Relaxed structures: Rb2SrSn2S4

Biaxial strain was applied to Rb2SrSn2S4 in the (001) plane. Positive strain is tensile. Indices refer to the conventional cell of the ordered crystal (C2/m). The atoms and the rest of the lattice relaxed, so that the only stress is the imposed one.

Rb2SrSn2S4 (C2/m), -1% biaxial strain in the (001) plane, relaxed in HSE06 (VASP):
{"group": "C2/m", "cell": {"a": 17.664, "b": 4.091, "c": 8.543, "beta": 117.13}, "sites": [["Rb", "4i", 0.1168, 0, 0.5422], ["S", "4i", 0.0482, 0.5, 0.8015], ["S", "4i", 0.1829, 0, 0.2397], ["Sn", "4i", 0.194, 0.5, 0.0539], ["Sr", "2a", 0, 0, 0]]}

Rb2SrSn2S4 (C2/m), -1% biaxial strain in the (001) plane, relaxed in PBEsol (VASP):
{"group": "C2/m", "cell": {"a": 17.321, "b": 4.039, "c": 8.453, "beta": 117.62}, "sites": [["Rb", "4i", 0.1158, 0, 0.5407], ["S", "4i", 0.0453, 0.5, 0.7954], ["S", "4i", 0.1863, 0, 0.2462], ["Sn", "4i", 0.1953, 0.5, 0.0531], ["Sr", "2a", 0, 0, 0]]}

Rb2SrSn2S4 (C2/m), -1% biaxial strain in the (001) plane, relaxed in r2SCAN (VASP):
{"group": "C2/m", "cell": {"a": 17.548, "b": 4.077, "c": 8.569, "beta": 117.82}, "sites": [["Rb", "4i", 0.1154, 0, 0.5391], ["S", "4i", 0.0469, 0.5, 0.7993], ["S", "4i", 0.1858, 0, 0.2441], ["Sn", "4i", 0.1955, 0.5, 0.0547], ["Sr", "2a", 0, 0, 0]]}

Rb2SrSn2S4 (C2/m), +1% biaxial strain in the (001) plane, relaxed in HSE06 (VASP):
{"group": "C2/m", "cell": {"a": 18.024, "b": 4.173, "c": 8.431, "beta": 116.8}, "sites": [["Rb", "4i", 0.1165, 0, 0.5472], ["S", "4i", 0.0474, 0.5, 0.8007], ["S", "4i", 0.1797, 0, 0.2363], ["Sn", "4i", 0.1909, 0.5, 0.0527], ["Sr", "2a", 0, 0, 0]]}

Rb2SrSn2S4 (C2/m), +1% biaxial strain in the (001) plane, relaxed in PBEsol (VASP):
{"group": "C2/m", "cell": {"a": 17.671, "b": 4.121, "c": 8.353, "beta": 117.6}, "sites": [["Rb", "4i", 0.1157, 0, 0.5443], ["S", "4i", 0.0439, 0.5, 0.7942], ["S", "4i", 0.184, 0, 0.2426], ["Sn", "4i", 0.1925, 0.5, 0.0509], ["Sr", "2a", 0, 0, 0]]}

Rb2SrSn2S4 (C2/m), +1% biaxial strain in the (001) plane, relaxed in r2SCAN (VASP):
{"group": "C2/m", "cell": {"a": 17.903, "b": 4.159, "c": 8.471, "beta": 117.81}, "sites": [["Rb", "4i", 0.1154, 0, 0.5431], ["S", "4i", 0.0454, 0.5, 0.7979], ["S", "4i", 0.1834, 0, 0.2409], ["Sn", "4i", 0.1924, 0.5, 0.0527], ["Sr", "2a", 0, 0, 0]]}

Rb2SrSn2S4 (C2/m), +2% biaxial strain in the (001) plane, relaxed in HSE06 (VASP):
{"group": "C2/m", "cell": {"a": 18.208, "b": 4.215, "c": 8.358, "beta": 116.3}, "sites": [["Rb", "4i", 0.1165, 0, 0.5518], ["S", "4i", 0.0479, 0.5, 0.8012], ["S", "4i", 0.1773, 0, 0.2349], ["Sn", "4i", 0.1893, 0.5, 0.0531], ["Sr", "2a", 0, 0, 0]]}

Rb2SrSn2S4 (C2/m), +2% biaxial strain in the (001) plane, relaxed in PBEsol (VASP):
{"group": "C2/m", "cell": {"a": 17.847, "b": 4.161, "c": 8.297, "beta": 117.5}, "sites": [["Rb", "4i", 0.1156, 0, 0.5467], ["S", "4i", 0.0434, 0.5, 0.7937], ["S", "4i", 0.1826, 0, 0.2408], ["Sn", "4i", 0.191, 0.5, 0.0501], ["Sr", "2a", 0, 0, 0]]}

Rb2SrSn2S4 (C2/m), +2% biaxial strain in the (001) plane, relaxed in r2SCAN (VASP):
{"group": "C2/m", "cell": {"a": 18.077, "b": 4.201, "c": 8.415, "beta": 117.73}, "sites": [["Rb", "4i", 0.1153, 0, 0.685], ["S", "4i", 0.0446, 0.5, 0.2921], ["S", "4i", 0.182, 0, 0.1246], ["Sn", "4i", 0.1907, 0.5, 0.3295], ["Sr", "2a", 0, 0, 0]]}

Rb2SrSn2S4 (C2/m), +2% biaxial strain in the (001) plane, other dimensions held, relaxed in HSE06 (VASP):
{"group": "C2/m", "cell": {"a": 18.201, "b": 4.215, "c": 8.522, "beta": 117.36}, "sites": [["Rb", "4i", 0.1173, 0, 0.5453], ["S", "4i", 0.046, 0.5, 0.8019], ["S", "4i", 0.1796, 0, 0.2335], ["Sn", "4i", 0.1896, 0.5, 0.0514], ["Sr", "2a", 0, 0, 0]]}

Rb2SrSn2S4 (C2/m), +2% biaxial strain in the (001) plane, other dimensions held, relaxed in PBEsol (VASP):
{"group": "C2/m", "cell": {"a": 17.846, "b": 4.161, "c": 8.442, "beta": 118.11}, "sites": [["Rb", "4i", 0.1165, 0, 0.5426], ["S", "4i", 0.0428, 0.5, 0.7955], ["S", "4i", 0.1839, 0, 0.2393], ["Sn", "4i", 0.1915, 0.5, 0.0495], ["Sr", "2a", 0, 0, 0]]}

Rb2SrSn2S4 (C2/m), +2% biaxial strain in the (001) plane, other dimensions held, relaxed in r2SCAN (VASP):
{"group": "C2/m", "cell": {"a": 18.068, "b": 4.201, "c": 8.561, "beta": 118.24}, "sites": [["Rb", "4i", 0.1163, 0, 0.691], ["S", "4i", 0.0441, 0.5, 0.2891], ["S", "4i", 0.1832, 0, 0.1286], ["Sn", "4i", 0.1911, 0.5, 0.331], ["Sr", "2a", 0, 0, 0]]}
